Relaxed structures: SrPbTi2O6

Biaxial strain was applied to SrPbTi2O6 in the (001) plane. Positive strain is tensile. The atoms and the rest of the lattice relaxed, so that the only stress is the imposed one.

SrPbTi2O6 (P4/mmm), -1% biaxial strain in the (001) plane, relaxed in r2SCAN (VASP):
{"group": "P4/mmm", "cell": {"a": 3.886, "c": 7.915}, "sites": [["O", "1c", 0.5, 0.5, 0], ["O", "1d", 0.5, 0.5, 0.5], ["O", "4i", 0, 0.5, 0.2451], ["Pb", "1b", 0, 0, 0.5], ["Sr", "1a", 0, 0, 0], ["Ti", "2h", 0.5, 0.5, 0.2482]]}

SrPbTi2O6 (P4/mmm), -1% biaxial strain in the (001) plane, relaxed in PBE (GPAW):
{"group": "P4/mmm", "cell": {"a": 3.915, "c": 7.976}, "sites": [["O", "1c", 0.5, 0.5, 0], ["O", "1d", 0.5, 0.5, 0.5], ["O", "4i", 0, 0.5, 0.2447], ["Pb", "1b", 0, 0, 0.5], ["Sr", "1a", 0, 0, 0], ["Ti", "2h", 0.5, 0.5, 0.248]]}

SrPbTi2O6 (P4/mmm), -0.5% biaxial strain in the (001) plane, relaxed in r2SCAN (VASP):
{"group": "P4/mmm", "cell": {"a": 3.906, "c": 7.886}, "sites": [["O", "1c", 0.5, 0.5, 0], ["O", "1d", 0.5, 0.5, 0.5], ["O", "4i", 0, 0.5, 0.2452], ["Pb", "1b", 0, 0, 0.5], ["Sr", "1a", 0, 0, 0], ["Ti", "2h", 0.5, 0.5, 0.2483]]}

SrPbTi2O6 (P4/mmm), -0.5% biaxial strain in the (001) plane, relaxed in PBE (GPAW):
{"group": "P4/mmm", "cell": {"a": 3.935, "c": 7.945}, "sites": [["O", "1c", 0.5, 0.5, 0], ["O", "1d", 0.5, 0.5, 0.5], ["O", "4i", 0, 0.5, 0.2448], ["Pb", "1b", 0, 0, 0.5], ["Sr", "1a", 0, 0, 0], ["Ti", "2h", 0.5, 0.5, 0.2482]]}

SrPbTi2O6 (P4/mmm), +0.5% biaxial strain in the (001) plane, relaxed in r2SCAN (VASP):
{"group": "P4/mmm", "cell": {"a": 3.945, "c": 7.83}, "sites": [["O", "1c", 0.5, 0.5, 0], ["O", "1d", 0.5, 0.5, 0.5], ["O", "4i", 0, 0.5, 0.2454], ["Pb", "1b", 0, 0, 0.5], ["Sr", "1a", 0, 0, 0], ["Ti", "2h", 0.5, 0.5, 0.2485]]}

SrPbTi2O6 (P4/mmm), +0.5% biaxial strain in the (001) plane, relaxed in PBE (GPAW):
{"group": "P4/mmm", "cell": {"a": 3.974, "c": 7.888}, "sites": [["O", "1c", 0.5, 0.5, 0], ["O", "1d", 0.5, 0.5, 0.5], ["O", "4i", 0, 0.5, 0.2451], ["Pb", "1b", 0, 0, 0.5], ["Sr", "1a", 0, 0, 0], ["Ti", "2h", 0.5, 0.5, 0.2485]]}

SrPbTi2O6 (P4/mmm), +1% biaxial strain in the (001) plane, relaxed in r2SCAN (VASP):
{"group": "P4/mmm", "cell": {"a": 3.965, "c": 7.804}, "sites": [["O", "1c", 0.5, 0.5, 0], ["O", "1d", 0.5, 0.5, 0.5], ["O", "4i", 0, 0.5, 0.2455], ["Pb", "1b", 0, 0, 0.5], ["Sr", "1a", 0, 0, 0], ["Ti", "2h", 0.5, 0.5, 0.2487]]}

SrPbTi2O6 (P4/mmm), +1% biaxial strain in the (001) plane, relaxed in PBE (GPAW):
{"group": "P4/mmm", "cell": {"a": 3.994, "c": 7.86}, "sites": [["O", "1c", 0.5, 0.5, 0], ["O", "1d", 0.5, 0.5, 0.5], ["O", "4i", 0, 0.5, 0.2452], ["Pb", "1b", 0, 0, 0.5], ["Sr", "1a", 0, 0, 0], ["Ti", "2h", 0.5, 0.5, 0.2486]]}

SrPbTi2O6 (P4/mmm), +1% biaxial strain in the (001) plane, other dimensions held, relaxed in r2SCAN (VASP):
{"group": "P4/mmm", "cell": {"a": 3.965, "c": 7.858}, "sites": [["O", "1c", 0.5, 0.5, 0], ["O", "1d", 0.5, 0.5, 0.5], ["O", "4i", 0, 0.5, 0.2455], ["Pb", "1b", 0, 0, 0.5], ["Sr", "1a", 0, 0, 0], ["Ti", "2h", 0.5, 0.5, 0.2486]]}

SrPbTi2O6 (P4/mmm), +1% biaxial strain in the (001) plane, other dimensions held, relaxed in PBE (GPAW):
{"group": "P4/mmm", "cell": {"a": 3.994, "c": 7.916}, "sites": [["O", "1c", 0.5, 0.5, 0], ["O", "1d", 0.5, 0.5, 0.5], ["O", "4i", 0, 0.5, 0.2451], ["Pb", "1b", 0, 0, 0.5], ["Sr", "1a", 0, 0, 0], ["Ti", "2h", 0.5, 0.5, 0.2485]]}
